Relaxed structures: SrCl2

Films of SrCl2 with (100) faces were cut to different thicknesses. Each has the bulk's composition, and bare surfaces. The in-plane lattice was held at the bulk's, and all atoms relaxed.

SrCl2 (Pnnm), relaxed in r2SCAN:
{"group": "Pnnm", "cell": {"a": 6.673, "b": 6.735, "c": 4.474}, "sites": [["Cl", "4g", 0.2091, 0.8189, 0.5], ["Sr", "2a", 0, 0, 0]]}

SrCl2 (Pnnm), relaxed in r2SCAN+D3(BJ)-ATM:
{"group": "Pnnm", "cell": {"a": 6.54, "b": 6.597, "c": 4.459}, "sites": [["Cl", "4g", 0.1448, 0.7593, 0.5], ["Sr", "2a", 0, 0, 0]]}

The (100) surface of SrCl2 (Pnnm), 6.6 Å film, relaxed in r2SCAN:
6
Lattice="6.7312 0 0 0 4.4728 0 0 0 19.0417" pbc="T T F"
Cl 4.766 0 6.743
Sr 3.546 2.236 7.937
Cl 1.784 0 8.758
Cl 5.15 2.236 10.284
Sr 0.181 0 11.105
Cl 1.401 2.236 12.299

The (100) surface of SrCl2 (Pnnm), 6.6 Å film, relaxed in PBEsol:
6
Lattice="6.648 0 0 0 4.4371 0 0 0 19.0417" pbc="T T F"
Cl 4.656 0 6.705
Sr 3.518 2.219 7.939
Cl 1.798 0 8.795
Cl 5.122 2.219 10.247
Sr 0.194 0 11.102
Cl 1.332 2.219 12.337

The (100) surface of SrCl2 (Pnnm), 6.6 Å film, relaxed in r2SCAN+D3(BJ)-ATM:
6
Lattice="6.545 0 0 0 4.458 0 0 0 19.0417" pbc="T T F"
Cl 4.694 0 6.75
Sr 3.44 2.229 7.917
Cl 1.684 0 8.728
Cl 4.956 2.229 10.313
Sr 0.168 0 11.125
Cl 1.421 2.229 12.292

The (100) surface of SrCl2 (Pnnm), 9.9 Å film, relaxed in r2SCAN:
9
Lattice="6.7312 0 0 0 4.4728 0 0 0 22.3491" pbc="T T F"
Cl 4.605 0 6.784
Sr 3.387 2.236 7.978
Cl 1.64 0 8.807
Cl 5.102 2.236 10.272
Sr 0 0 11.175
Cl 1.629 2.236 12.077
Cl 5.091 0 13.542
Sr 3.344 2.236 14.371
Cl 2.126 0 15.565

The (100) surface of SrCl2 (Pnnm), 9.9 Å film, relaxed in PBEsol:
9
Lattice="6.648 0 0 0 4.4371 0 0 0 22.3491" pbc="T T F"
Cl 4.52 0 6.817
Sr 3.342 2.219 8.018
Cl 1.612 0 8.824
Cl 5.038 2.219 10.29
Sr 0 0 11.175
Cl 1.61 2.219 12.059
Cl 5.036 0 13.525
Sr 3.306 2.219 14.331
Cl 2.128 0 15.532

The (100) surface of SrCl2 (Pnnm), 9.9 Å film, relaxed in r2SCAN+D3(BJ)-ATM:
9
Lattice="6.545 0 0 0 4.458 0 0 0 22.3491" pbc="T T F"
Cl 4.544 0 6.722
Sr 3.308 2.229 7.909
Cl 1.592 0 8.782
Cl 4.938 2.229 10.249
Sr 0 0 11.175
Cl 1.607 2.229 12.1
Cl 4.953 0 13.567
Sr 3.237 2.229 14.44
Cl 2.001 0 15.627

The (100) surface of SrCl2 (Pnnm), 13.2 Å film, relaxed in r2SCAN:
12
Lattice="6.7312 0 0 0 4.4728 0 0 0 25.6564" pbc="T T F"
Cl 4.673 0 6.797
Sr 3.467 2.236 8.001
Cl 1.726 0 8.846
Cl 5.194 2.236 10.284
Sr 0.083 0 11.206
Cl 1.686 2.236 12.138
Cl 5.051 0 13.519
Sr 3.449 2.236 14.45
Cl 1.829 0 15.373
Cl 5.092 2.236 16.81
Sr 0.101 0 17.655
Cl 1.307 2.236 18.859

The (100) surface of SrCl2 (Pnnm), 13.2 Å film, relaxed in PBEsol:
12
Lattice="6.648 0 0 0 4.4371 0 0 0 25.6564" pbc="T T F"
Cl 4.586 0 6.833
Sr 3.428 2.219 8.052
Cl 1.707 0 8.88
Cl 5.14 2.219 10.311
Sr 0.091 0 11.222
Cl 1.669 2.219 12.142
Cl 4.993 0 13.515
Sr 3.415 2.219 14.434
Cl 1.816 0 15.345
Cl 5.031 2.219 16.776
Sr 0.104 0 17.605
Cl 1.262 2.219 18.823

The (100) surface of SrCl2 (Pnnm), 13.2 Å film, relaxed in r2SCAN+D3(BJ)-ATM:
12
Lattice="6.545 0 0 0 4.458 0 0 0 25.6564" pbc="T T F"
Cl 4.606 0 6.722
Sr 3.375 2.229 7.913
Cl 1.661 0 8.792
Cl 5.006 2.229 10.249
Sr 0.069 0 11.18
Cl 1.646 2.229 12.135
Cl 4.918 0 13.522
Sr 3.341 2.229 14.477
Cl 1.734 0 15.407
Cl 4.933 2.229 16.864
Sr 0.102 0 17.744
Cl 1.334 2.229 18.934

The (100) surface of SrCl2 (Pnnm), 16.5 Å film, relaxed in r2SCAN:
15
Lattice="6.7312 0 0 0 4.4728 0 0 0 28.9638" pbc="T T F"
Cl 4.588 0 6.795
Sr 3.393 2.236 8.01
Cl 1.663 0 8.878
Cl 5.127 2.236 10.286
Sr 0.005 0 11.228
Cl 1.597 2.236 12.18
Cl 4.955 0 13.524
Sr 3.366 2.236 14.482
Cl 1.776 0 15.439
Cl 5.134 2.236 16.784
Sr 6.727 0 17.736
Cl 1.604 2.236 18.678
Cl 5.069 0 20.086
Sr 3.338 2.236 20.954
Cl 2.144 0 22.168

The (100) surface of SrCl2 (Pnnm), 16.5 Å film, relaxed in PBEsol:
15
Lattice="6.648 0 0 0 4.4371 0 0 0 28.9638" pbc="T T F"
Cl 4.496 0 6.855
Sr 3.349 2.219 8.083
Cl 1.635 0 8.929
Cl 5.071 2.219 10.334
Sr 0.01 0 11.264
Cl 1.583 2.219 12.195
Cl 4.892 0 13.541
Sr 3.324 2.219 14.482
Cl 1.756 0 15.423
Cl 5.065 2.219 16.769
Sr 6.638 0 17.699
Cl 1.577 2.219 18.629
Cl 5.013 0 20.035
Sr 3.299 2.219 20.881
Cl 2.152 0 22.109

The (100) surface of SrCl2 (Pnnm), 16.5 Å film, relaxed in r2SCAN+D3(BJ)-ATM:
15
Lattice="6.545 0 0 0 4.458 0 0 0 28.9638" pbc="T T F"
Cl 4.548 0 6.747
Sr 3.309 2.229 7.93
Cl 1.594 0 8.804
Cl 4.938 2.229 10.267
Sr 0.002 0 11.192
Cl 1.582 2.229 12.142
Cl 4.855 0 13.532
Sr 3.273 2.229 14.482
Cl 1.69 0 15.432
Cl 4.963 2.229 16.822
Sr 6.543 0 17.772
Cl 1.607 2.229 18.697
Cl 4.951 0 20.16
Sr 3.236 2.229 21.034
Cl 1.997 0 22.217
